Relaxed structures: Sn5STe4

Hydrostatic pressure was applied to Sn5STe4. The atoms and the lattice relaxed at each pressure.

Sn5STe4 (Imm2), relaxed in PBEsol (VASP):
{"group": "Imm2", "cell": {"a": 4.371, "b": 30.872, "c": 4.457}, "sites": [["S", "2b", 0, 0.5, 0.8575], ["Sn", "2a", 0, 0, 0.9749], ["Sn", "4d", 0, 0.2009, 0.9126], ["Sn", "4d", 0, 0.4066, 0.9049], ["Te", "4d", 0, 0.0998, 0.8867], ["Te", "4d", 0, 0.3027, 0.8903]]}

Sn5STe4 (Imm2), relaxed in SG4 (VASP):
{"group": "Imm2", "cell": {"a": 4.348, "b": 30.716, "c": 4.422}, "sites": [["S", "2b", 0, 0.5, 0.1395], ["Sn", "2a", 0, 0, 0.0313], ["Sn", "4d", 0, 0.2015, 0.0906], ["Sn", "4d", 0, 0.407, 0.099], ["Te", "4d", 0, 0.1002, 0.1095], ["Te", "4d", 0, 0.303, 0.1047]]}

Sn5STe4 (Imm2), at 2 GPa, relaxed in PBEsol (VASP):
{"group": "Imm2", "cell": {"a": 4.315, "b": 30.48, "c": 4.377}, "sites": [["S", "2b", 0, 0.5, 0.1348], ["Sn", "2a", 0, 0, 0.0383], ["Sn", "4d", 0, 0.2014, 0.0925], ["Sn", "4d", 0, 0.4071, 0.0975], ["Te", "4d", 0, 0.1001, 0.1081], ["Te", "4d", 0, 0.303, 0.1045]]}

Sn5STe4 (Imm2), at 2 GPa, relaxed in SG4 (VASP):
{"group": "Imm2", "cell": {"a": 4.294, "b": 30.342, "c": 4.346}, "sites": [["S", "2b", 0, 0.5, 0.1315], ["Sn", "2a", 0, 0, 0.047], ["Sn", "4d", 0, 0.202, 0.0941], ["Sn", "4d", 0, 0.4078, 0.099], ["Te", "4d", 0, 0.1005, 0.1053], ["Te", "4d", 0, 0.3033, 0.1017]]}

Sn5STe4 (Imm2), at 2 GPa, relaxed in r2SCAN (VASP):
{"group": "Imm2", "cell": {"a": 4.355, "b": 30.867, "c": 4.474}, "sites": [["S", "2b", 0, 0.5, 0.1472], ["Sn", "2a", 0, 0, 0.0232], ["Sn", "4d", 0, 0.2006, 0.0834], ["Sn", "4d", 0, 0.406, 0.0904], ["Te", "4d", 0, 0.0997, 0.1162], ["Te", "4d", 0, 0.3026, 0.1142]]}

Sn5STe4 (Imm2), at 4 GPa, relaxed in PBEsol (VASP):
{"group": "Imm2", "cell": {"a": 4.27, "b": 30.152, "c": 4.31}, "sites": [["S", "2b", 0, 0.5, 0.8724], ["Sn", "2a", 0, 0, 0.9457], ["Sn", "4d", 0, 0.2019, 0.9056], ["Sn", "4d", 0, 0.4078, 0.9021], ["Te", "4d", 0, 0.1004, 0.8954], ["Te", "4d", 0, 0.3033, 0.8986]]}

Sn5STe4 (Imm2), at 4 GPa, relaxed in SG4 (VASP):
{"group": "Imm2", "cell": {"a": 4.255, "b": 30.027, "c": 4.271}, "sites": [["S", "2b", 0, 0.5, 0.1194], ["Sn", "2a", 0, 0, 0.0739], ["Sn", "4d", 0, 0.2025, 0.0952], ["Sn", "4d", 0, 0.4087, 0.0978], ["Te", "4d", 0, 0.1009, 0.1013], ["Te", "4d", 0, 0.3037, 0.0983]]}

Sn5STe4 (Imm2), at 4 GPa, relaxed in r2SCAN (VASP):
{"group": "Imm2", "cell": {"a": 4.311, "b": 30.503, "c": 4.395}, "sites": [["S", "2b", 0, 0.5, 0.1437], ["Sn", "2a", 0, 0, 0.0346], ["Sn", "4d", 0, 0.201, 0.0878], ["Sn", "4d", 0, 0.4064, 0.0952], ["Te", "4d", 0, 0.1, 0.1105], ["Te", "4d", 0, 0.3028, 0.1067]]}

Sn5STe4 (Imm2), at 6 GPa, relaxed in PBEsol (VASP):
{"group": "Imm2", "cell": {"a": 4.234, "b": 29.873, "c": 4.246}, "sites": [["S", "2b", 0, 0.5, 0.1149], ["Sn", "2a", 0, 0, 0.0793], ["Sn", "4d", 0, 0.2022, 0.0958], ["Sn", "4d", 0, 0.4085, 0.0975], ["Te", "4d", 0, 0.1007, 0.1004], ["Te", "4d", 0, 0.3036, 0.0984]]}

Sn5STe4 (Imm2), at 6 GPa, relaxed in SG4 (VASP):
{"group": "Imm2", "cell": {"a": 4.217, "b": 29.757, "c": 4.222}, "sites": [["S", "2b", 0, 0.5, 0.8888], ["Sn", "2a", 0, 0, 0.9133], ["Sn", "4d", 0, 0.2028, 0.904], ["Sn", "4d", 0, 0.409, 0.9026], ["Te", "4d", 0, 0.1012, 0.9007], ["Te", "4d", 0, 0.304, 0.9024]]}

Sn5STe4 (Imm2), at 6 GPa, relaxed in r2SCAN (VASP):
{"group": "Imm2", "cell": {"a": 4.27, "b": 30.196, "c": 4.335}, "sites": [["S", "2b", 0, 0.5, 0.1393], ["Sn", "2a", 0, 0, 0.0446], ["Sn", "4d", 0, 0.2013, 0.0905], ["Sn", "4d", 0, 0.4068, 0.0969], ["Te", "4d", 0, 0.1002, 0.1071], ["Te", "4d", 0, 0.303, 0.1028]]}

Sn5STe4 (Imm2), at 8 GPa, relaxed in PBEsol (VASP):
{"group": "Imm2", "cell": {"a": 4.201, "b": 29.624, "c": 4.2}, "sites": [["S", "2b", 0, 0.5, 0.9015], ["Sn", "2a", 0, 0, 0.9027], ["Sn", "4d", 0, 0.2025, 0.9024], ["Sn", "4d", 0, 0.4087, 0.902], ["Te", "4d", 0, 0.101, 0.9019], ["Te", "4d", 0, 0.3038, 0.9023]]}
